Relaxed structures: Sn4S7Se

One point defect at a time was put into Sn4S7Se: Se-on-Sn antisite (next to 6 S); S interstitial; F interstitial. The perfect cell has 24 atoms. Its lattice was held, and the atoms relaxed.

Sn4S7Se (R3m), relaxed in PBE (VASP):
{"group": "R3m", "cell": {"a": 7.532, "c": 18.222}, "sites": [["S", "3a", 0, 0, 0.6224], ["S", "9b", 0.0114, 0.5057, 0.1272], ["S", "9b", 0.1728, 0.3456, 0.9577], ["Se", "3a", 0, 0, 0.1201], ["Sn", "3a", 0, 0, 0.3759], ["Sn", "9b", 0.1676, 0.3352, 0.2089]]}

A neutral Se-on-Sn antisite (next to 6 S) in Sn4S7Se (R3m), 24-atom cell, relaxed in PBE (VASP):
{"group": "R3m", "cell": {"a": 7.532, "c": 36.444}, "sites": [["S", "3a", 0, 0, 0.3106], ["S", "3a", 0, 0, 0.8117], ["S", "9b", 0.0121, 0.5061, 0.3117], ["S", "9b", 0.0146, 0.5073, 0.8132], ["S", "9b", 0.1723, 0.3447, 0.3974], ["S", "9b", 0.1736, 0.3473, 0.8959], ["Se", "3a", 0, 0, 0.0607], ["Se", "3a", 0, 0, 0.1879], ["Se", "3a", 0, 0, 0.5596], ["Sn", "3a", 0, 0, 0.688], ["Sn", "9b", 0.0017, 0.5009, 0.4385], ["Sn", "9b", 0.002, 0.501, 0.9371]]}

A neutral S interstitial in Sn4S7Se (R3m), 24-atom cell, relaxed in PBE (VASP):
25
Lattice="-7.5321 0 0 3.766 -6.5229 0 3.766 -2.1743 12.1481" pbc="T T T"
Sn -3.633 -2.077 0.696
S 1.652 -3.122 1.21
Se 3.822 -6.599 2.353
S -2.031 -3.248 2.392
S -0.026 -6.694 2.456
S 1.591 -3.501 3.151
Sn -3.65 -4.419 4.008
Sn -1.86 -1.124 3.955
Sn -5.584 -1.1 4.102
S -1.84 -5.469 5.465
S 1.994 -5.516 5.474
S -3.652 -2.21 5.469
S -0.008 -2.089 5.53
Sn 3.77 -6.526 6.976
Se 0.098 -4.349 8.21
S 1.961 -7.585 8.392
S 5.678 -7.558 8.389
S 3.84 -4.395 8.412
Sn 0.071 -2.163 9.807
Sn 1.951 -5.453 9.859
Sn -1.793 -5.415 9.858
S -1.726 -3.21 11.249
S 3.808 -6.552 11.265
S 0.109 -6.415 11.328
S 1.928 -3.26 11.374

A neutral F interstitial in Sn4S7Se (R3m), 24-atom cell, relaxed in PBE (VASP):
25
Lattice="-7.5321 0 0 3.766 -6.5229 0 3.766 -2.1743 12.1481" pbc="T T T"
Sn -3.695 -2.122 0.837
Se 3.801 -6.424 2.149
S 0.023 -6.513 2.304
S -1.883 -3.171 2.3
S 1.998 -3.179 2.303
Sn -3.7 -4.289 3.831
Sn -5.612 -1.046 3.775
Sn -1.865 -1.011 3.766
S -0.016 -2.107 5.171
S -1.89 -5.481 5.326
S 2.017 -5.439 5.327
S -3.712 -2.122 5.252
Sn 3.825 -6.603 6.807
Se 0.459 -3.639 7.949
S 1.72 -1.729 8.138
S 1.967 -7.529 8.384
S 4.033 -4.468 8.357
F -0.841 -5.852 8.518
Sn 1.891 -5.254 9.765
Sn -1.981 -5.312 10.148
Sn -0.114 -2.023 10.053
S 3.728 -6.418 11.448
S -0.033 -6.319 11.37
S 1.772 -3.123 11.436
S -1.89 -3.195 11.472
